Relaxed structures: LuReNiAl

Biaxial strain was applied to LuReNiAl in the (001) plane. Positive strain is tensile. The atoms and the rest of the lattice relaxed, so that the only stress is the imposed one.

LuReNiAl (F-43m), +1.2% biaxial strain in the (001) plane, relaxed in PBEsol (VASP):
{"group": "I-4m2", "cell": {"a": 4.487, "c": 6.179}, "sites": [["Al", "2d", 0, 0.5, 0.75], ["Lu", "2c", 0, 0.5, 0.25], ["Ni", "2a", 0, 0, 0], ["Re", "2b", 0, 0, 0.5]]}

LuReNiAl (F-43m), +2.4% biaxial strain in the (001) plane, relaxed in PBEsol (VASP):
{"group": "I-4m2", "cell": {"a": 4.541, "c": 6.098}, "sites": [["Al", "2d", 0, 0.5, 0.75], ["Lu", "2c", 0, 0.5, 0.25], ["Ni", "2a", 0, 0, 0], ["Re", "2b", 0, 0, 0.5]]}

LuReNiAl (F-43m), +3.6% biaxial strain in the (001) plane, relaxed in PBEsol (VASP):
{"group": "I-4m2", "cell": {"a": 4.594, "c": 6.028}, "sites": [["Al", "2d", 0, 0.5, 0.75], ["Lu", "2c", 0, 0.5, 0.25], ["Ni", "2a", 0, 0, 0], ["Re", "2b", 0, 0, 0.5]]}

LuReNiAl (F-43m), +3.6% biaxial strain in the (001) plane, other dimensions held, relaxed in PBEsol (VASP):
{"group": "I-4m2", "cell": {"a": 4.594, "c": 6.271}, "sites": [["Al", "2d", 0, 0.5, 0.75], ["Lu", "2c", 0, 0.5, 0.25], ["Ni", "2a", 0, 0, 0], ["Re", "2b", 0, 0, 0.5]]}
